Relaxed structures: PbSnI6

Shear strain was applied to PbSnI6 between [1-100] and [0001]. The strain is the decrease of the right angle between them, in hundredths of a radian. Indices refer to the conventional cell of the ordered crystal (R3). Only the atoms relaxed in the strained cells.

PbSnI6 (R3), +0.75% shear strain between [1-100] and [0001], relaxed in PBE+D3(BJ) (VASP):
8
Lattice="-2.2086 -6.6065 -3.7826 4.343 -6.5819 0 -2.2086 -6.6065 3.7826" pbc="T T T"
I -0.09 -11.492 -2.838
I 1.961 -8.352 -1.232
I -2.082 -8.362 -1.107
Pb -0.05 -13.044 0
Sn -0.025 -6.61 0
I 2.426 -11.476 1.382
I -2.487 -11.489 1.457
I 0.05 -8.355 2.339

PbSnI6 (R3), +1.5% shear strain between [1-100] and [0001], relaxed in PBE+D3(BJ) (VASP):
8
Lattice="-2.2334 -6.6147 -3.7826 4.3182 -6.5655 0 -2.2334 -6.6147 3.7826" pbc="T T T"
I -0.139 -11.499 -2.84
I 1.935 -8.348 -1.233
I -2.103 -8.367 -1.108
Pb -0.1 -13.044 0
Sn -0.05 -6.61 0
I 2.373 -11.466 1.381
I -2.537 -11.492 1.459
I 0.026 -8.354 2.341

PbSnI6 (R3), +2.25% shear strain between [1-100] and [0001], relaxed in PBE+D3(BJ) (VASP):
8
Lattice="-2.2581 -6.6228 -3.7826 4.2935 -6.5492 0 -2.2581 -6.6228 3.7826" pbc="T T T"
I -0.188 -11.506 -2.841
I 1.91 -8.343 -1.234
I -2.124 -8.373 -1.11
Pb -0.15 -13.044 -0.001
Sn -0.075 -6.61 0
I 2.32 -11.455 1.38
I -2.587 -11.496 1.46
I 0.002 -8.352 2.344
